Relaxed structures: YSc3InN5

One point defect at a time was put into YSc3InN5: Sc vacancy (site 2 of 3); Sc vacancy (site 3 of 3). The perfect cell has 30 atoms. Its lattice was held, and the atoms relaxed.

YSc3InN5 (Imm2), relaxed in PBEsol (VASP):
{"group": "Imm2", "cell": {"a": 3.251, "b": 4.622, "c": 16.14}, "sites": [["In", "2a", 0, 0, 0.1985], ["N", "2b", 0, 0.5, 0.0074], ["N", "2b", 0, 0.5, 0.2004], ["N", "2b", 0, 0.5, 0.3984], ["N", "2b", 0, 0.5, 0.5941], ["N", "2b", 0, 0.5, 0.7982], ["Sc", "2a", 0, 0, 0.0031], ["Sc", "2a", 0, 0, 0.6015], ["Sc", "2a", 0, 0, 0.7981], ["Y", "2a", 0, 0, 0.4004]]}

A neutral Sc vacancy (site 2 of 3) in YSc3InN5 (Imm2), 30-atom cell, spin-polarized, relaxed in PBEsol (VASP):
29
Lattice="3.2511 4.6216 0 6.5023 -4.6216 0 -1.6256 -2.3108 -8.0701" pbc="T T T"
N 4.753 -4.583 -8.053
N 1.749 -0.039 -8.053
Sc 1.589 -2.284 -8.001
Sc 4.913 -2.338 -8.001
N 4.877 0 -7.967
Sc 1.626 2.311 -7.968
N -0.01 -2.501 -6.553
N 6.513 -2.12 -6.553
N 3.251 -2.311 -6.543
Sc 3.293 -4.593 -6.422
Sc 3.209 -0.028 -6.422
In 4.928 -2.36 -4.918
In 1.575 -2.262 -4.918
In 1.626 2.311 -4.931
N 4.877 0 -4.81
N 4.754 -4.607 -4.715
N 1.748 -0.015 -4.715
Sc 0 0 -3.392
N 3.251 -2.311 -3.27
N 6.518 -2.343 -3.269
N 3.235 2.343 -3.269
Sc 3.273 0.024 -3.249
Sc 6.481 -0.024 -3.249
Y 4.867 -2.33 -1.628
N 1.657 0.015 -1.587
N 4.877 0 -1.642
N 8.096 -0.015 -1.587
Y 4.886 2.33 -1.628
Y 1.626 2.311 -1.518

A neutral Sc vacancy (site 3 of 3) in YSc3InN5 (Imm2), 30-atom cell, relaxed in PBEsol (VASP):
29
Lattice="3.2511 4.6216 0 6.5023 -4.6216 0 -1.6256 -2.3108 -8.0701" pbc="T T T"
N 4.87 -4.653 -7.976
Sc 1.633 -2.298 -8.034
Sc 4.869 -2.324 -8.034
N 1.632 0.031 -7.976
N 4.877 0 -7.97
Sc 1.626 2.311 -8.042
Sc 3.234 -4.626 -6.456
N -0.006 -2.289 -6.518
N 3.251 -2.311 -6.534
N 6.509 -2.332 -6.518
Sc 3.268 0.005 -6.456
Sc 0 0 -6.341
N 4.752 -4.598 -4.965
N 1.75 -0.024 -4.965
N 4.877 0 -4.859
In 1.583 -2.273 -4.848
In 4.919 -2.349 -4.848
In 1.626 2.311 -4.815
N 3.251 -2.311 -3.252
N 6.511 -2.084 -3.272
Sc 3.207 -0.026 -3.281
Sc 6.546 0.026 -3.281
N 3.243 2.084 -3.272
Y 4.917 -2.355 -1.66
Y 1.626 2.311 -1.672
Y 4.837 2.355 -1.66
N 4.877 0 -1.597
N 1.77 0.001 -1.45
N 7.983 -0.001 -1.45
